Relaxed structures: Ca3CoRhO6

One point defect at a time was put into Ca3CoRhO6: Co vacancy; Ca-on-Co antisite. The perfect cell has 44 atoms. Its lattice was held, and the atoms relaxed.

Ca3CoRhO6 (R-3c), spin-polarized, relaxed in r2SCAN:
{"group": "R-3c", "cell": {"a": 9.139, "c": 10.709}, "sites": [["Ca", "18e", 0, 0.3681, 0.25], ["Co", "6a", 0, 0, 0.25], ["O", "36f", 0.0217, 0.1792, 0.3809], ["Rh", "6b", 0, 0, 0]]}

Ca3CoRhO6 (R-3c), spin-polarized, relaxed in PBEsol:
{"group": "R-3c", "cell": {"a": 9.093, "c": 10.628}, "sites": [["Ca", "18e", 0, 0.3672, 0.25], ["Co", "6a", 0, 0, 0.25], ["O", "36f", 0.0237, 0.181, 0.3826], ["Rh", "6b", 0, 0, 0]]}

A neutral Co vacancy in Ca3CoRhO6 (R-3c), 44-atom cell, spin-polarized, relaxed in r2SCAN:
{"group": "R32", "cell": {"a": 9.139, "c": 21.417}, "sites": [["Ca", "9d", 0, 0.6421, 0], ["Ca", "9e", 0, 0.6373, 0.5], ["Ca", "18f", 0.0121, 0.3725, 0.7485], ["Co", "3b", 0, 0, 0.5], ["Co", "6c", 0, 0, 0.249], ["O", "18f", 0.0159, 0.1748, 0.1856], ["O", "18f", 0.0163, 0.8281, 0.9247], ["O", "18f", 0.03, 0.1814, 0.6834], ["O", "18f", 0.0407, 0.8567, 0.4354], ["Rh", "6c", 0, 0, 0.1249], ["Rh", "6c", 0, 0, 0.3768]]}

A neutral Co vacancy in Ca3CoRhO6 (R-3c), 44-atom cell, spin-polarized, relaxed in PBEsol:
{"group": "R32", "cell": {"a": 9.093, "c": 21.256}, "sites": [["Ca", "9d", 0, 0.6438, 0], ["Ca", "9e", 0, 0.6375, 0.5], ["Ca", "18f", 0.0125, 0.3727, 0.7485], ["Co", "3b", 0, 0, 0.5], ["Co", "6c", 0, 0, 0.2484], ["O", "18f", 0.0177, 0.8288, 0.9248], ["O", "18f", 0.0183, 0.1774, 0.1853], ["O", "18f", 0.0307, 0.1826, 0.6828], ["O", "18f", 0.0387, 0.8555, 0.4349], ["Rh", "6c", 0, 0, 0.1257], ["Rh", "6c", 0, 0, 0.3762]]}

A neutral Ca-on-Co antisite in Ca3CoRhO6 (R-3c), 44-atom cell, spin-polarized, relaxed in r2SCAN:
{"group": "R32", "cell": {"a": 9.139, "c": 21.417}, "sites": [["Ca", "3a", 0, 0, 0], ["Ca", "9d", 0, 0.6322, 0], ["Ca", "9e", 0, 0.6328, 0.5], ["Ca", "18f", 0.0023, 0.3694, 0.7515], ["Co", "3b", 0, 0, 0.5], ["Co", "6c", 0, 0, 0.2533], ["O", "18f", 0.022, 0.8311, 0.9272], ["O", "18f", 0.0231, 0.1787, 0.1871], ["O", "18f", 0.0277, 0.1844, 0.6828], ["O", "18f", 0.0286, 0.8497, 0.4349], ["Rh", "6c", 0, 0, 0.1282], ["Rh", "6c", 0, 0, 0.375]]}

A neutral Ca-on-Co antisite in Ca3CoRhO6 (R-3c), 44-atom cell, spin-polarized, relaxed in PBEsol:
{"group": "R32", "cell": {"a": 9.093, "c": 21.256}, "sites": [["Ca", "3a", 0, 0, 0], ["Ca", "9d", 0, 0.6317, 0], ["Ca", "9e", 0, 0.6336, 0.5], ["Ca", "18f", 0.0019, 0.3684, 0.7515], ["Co", "3b", 0, 0, 0.5], ["Co", "6c", 0, 0, 0.2522], ["O", "18f", 0.0209, 0.8307, 0.9272], ["O", "18f", 0.0225, 0.1797, 0.1861], ["O", "18f", 0.0279, 0.1841, 0.6826], ["O", "18f", 0.0312, 0.8498, 0.4345], ["Rh", "6c", 0, 0, 0.1281], ["Rh", "6c", 0, 0, 0.3757]]}
